Monoclinic Ag2ZnSiSO3 from first principles

This crystal was built from Ag2ZnSiO4 (Pc) by replacing 25% of the O by S in an ordered pattern.

Structure relaxed by r2SCAN in the program VASP. Also run on that structure: the hybrid HSE06@PBE (GPAW). Relaxed separately: PBEsol (VASP).

Computing times, on virtual CPUs of a shared Intel Xeon server
Method | k-points | One run
r2SCAN (VASP) | 6×5×4 | not given
PBEsol (VASP) | 6×5×4 | not given
mBJ (VASP) | 6×5×4 | not given
HSE06@PBE (GPAW) | 4×3×2 | 7.4 min on 8 CPUs
One run is the wall time to compute the 16-atom cell from scratch, at fixed geometry with those k-points, plus any analysis of its bands, orbitals and charges, which differs between methods.

The formation energy's elemental references include the S8 molecule.

The crystal is monoclinic (Pc). Its primitive cell in POSCAR format:
Ag2ZnSiSO3
1.0
5.7909 0 0.2938
0 5.1853 0
-5.3004 0 7.4966
S O Si Zn Ag
2 6 2 2 4
Direct
0.6164 0.2812 0.775
0.6164 0.7188 0.275
0.278 0.7933 0.437
0.278 0.2067 0.937
0.1463 0.6239 0.7345
0.008 0.1622 0.5844
0.1463 0.3761 0.2345
0.008 0.8378 0.0844
0.2237 0.6817 0.2569
0.2237 0.3183 0.7569
0.0395 0.8102 0.5241
0.0395 0.1898 0.0241
0.5345 0.1984 0.4792
0.5345 0.8016 0.9792
0.7304 0.2438 0.2378
0.7304 0.7562 0.7378

Band gap (eV): r2SCAN gives 1.25, HSE06@PBE gives 2.10, PBEsol gives 0.72
Formation energy (eV/atom): r2SCAN gives −1.378, PBEsol gives −1.220
Volume per atom (Å³): r2SCAN gives 14.57, PBEsol gives 14.24
Harmonic-mean electron mass (m_e): r2SCAN gives 0.273, PBEsol gives 0.234
Harmonic-mean hole mass (m_e): r2SCAN gives 2.20

In r2SCAN the gap is indirect; the valence edge is mainly Ag d, S p and O p.

At 0 K, the machine-learned potential MACE-MPA-0+D3(BJ) finds no imaginary vibration in a supercell of 64 atoms.